Relaxed structures: Zr2S3Te

The amount of P in strained Zr2S3Te was varied, by putting it in place of one S atom (site 1 of 3) in cells of 24 and 12 atoms. In each cell the atoms and the lattice normal to the strained plane relaxed.

P substituting for S (site 1 of 3) in Zr2S3Te (P3m1), under +3% of biaxial strain in the (0001) plane (on the ordered crystal's own axes), 8.33% P, relaxed in PBE+D3(BJ):
{"group": "P3m1", "cell": {"a": 7.404, "c": 12.152}, "sites": [["P", "1a", 0, 0, 0.8315], ["S", "1a", 0, 0, 0.6466], ["S", "1b", "1/3", "2/3", 0.3883], ["S", "3d", 0.0039, 0.502, 0.8696], ["S", "3d", 0.0054, 0.5027, 0.6126], ["S", "3d", 0.332, 0.166, 0.39], ["Te", "1b", "1/3", "2/3", 0.1102], ["Te", "3d", 0.3309, 0.1654, 0.1104], ["Zr", "1a", 0, 0, 0.2786], ["Zr", "1b", "1/3", "2/3", 0.7402], ["Zr", "3d", 0.0002, 0.5001, 0.2764], ["Zr", "3d", 0.3671, 0.1835, 0.7425]]}

P substituting for S (site 1 of 3) in Zr2S3Te (P3m1), under +3% of biaxial strain in the (0001) plane (on the ordered crystal's own axes), 16.7% P, relaxed in PBE+D3(BJ):
12
Lattice="3.7022 0 0 -1.8511 -3.2062 0 0 0 -23.2296" pbc="T T T"
S 0.911 -0.529 -21.623
Zr 2.762 -1.598 -20.097
S 0.911 -0.529 -18.579
S 2.762 -1.598 -15.994
Zr 0.911 -0.529 -14.655
Te 2.762 -1.598 -12.721
P 2.762 -1.598 -10.233
Zr 0.911 -2.666 -8.735
S 2.762 -1.598 -7.368
S 0.911 -2.666 -4.675
Zr 2.762 -1.598 -3.28
Te 0.911 -2.666 -1.27
